Computed properties of Ca3YAl8 (P3m1)

The starting structure is a calculated one from the Alexandria database (agm005982251).

How was it computed?
Structure relaxed by r2SCAN in our DFT code. Relaxed separately: PBEsol (our DFT code).

Computing times, on virtual CPUs of a shared AMD EPYC server
Method | k-points | One run
r2SCAN (our DFT code) | 7×7×4 | 70 s on 1 CPU
PBEsol (our DFT code) | 7×7×4 | 33 s on 1 CPU
OFR2 (VASP) | 7×7×4 | not given
r2SCAN+SOC (our DFT code) | 7×7×4 | 2.4 min on 1 CPU
HSE06 (our DFT code) | 7×7×4 | 2.1 min on 6 CPUs
One run is the wall time to compute the 12-atom cell from scratch, at fixed geometry with those k-points, plus any analysis of its bands, orbitals and charges, which differs between methods.

The resistivity is only the part that phonons cause in a perfect, ordered crystal, by the Boltzmann equation with harmonic phonons and no thermal expansion. In tests, half of 74 compounds measured 1.1 to 2 times r2SCAN's value, or 1.2 to 2.1 times PBEsol's, in part from their defects. A quarter measured more, carbides often several times as much, and a few about a third less than was computed. The mean over directions is the inverse of the mean conductivity, and is near a polycrystal's value.

Where are the atoms?
The crystal is trigonal (P3m1). Its primitive cell in extended XYZ format, in Å:
12
Lattice="5.6453 0 0 -2.8227 4.889 0 0 0 9.0833" pbc="T T T"
Al 2.823 1.63 3.912
Al 2.823 1.63 8.472
Al 1.372 2.467 1.631
Al 0 4.844 1.631
Al -1.372 2.467 1.631
Al 4.264 0.797 6.232
Al 2.823 3.294 6.232
Al 1.381 0.797 6.232
Ca 0 0 0.003
Ca 0 0 3.325
Ca 0 3.259 4.527
Y 0 3.259 7.857

What does the calculation predict?
Property | r2SCAN | PBEsol
Formation energy (eV/atom) | −0.397 | −0.373
Volume per atom (Å³) | 20.89 | 20.56
Resistivity from phonons at 300 K (mean over directions), in μΩ cm | 23.0 | 24.9
Bulk modulus (GPa) | n/a | 65

It has no band gap in r2SCAN. It has none in HSE06 either.

What is known of its stability?
At 0 K, r2SCAN finds no imaginary vibration in a supercell of 96 atoms.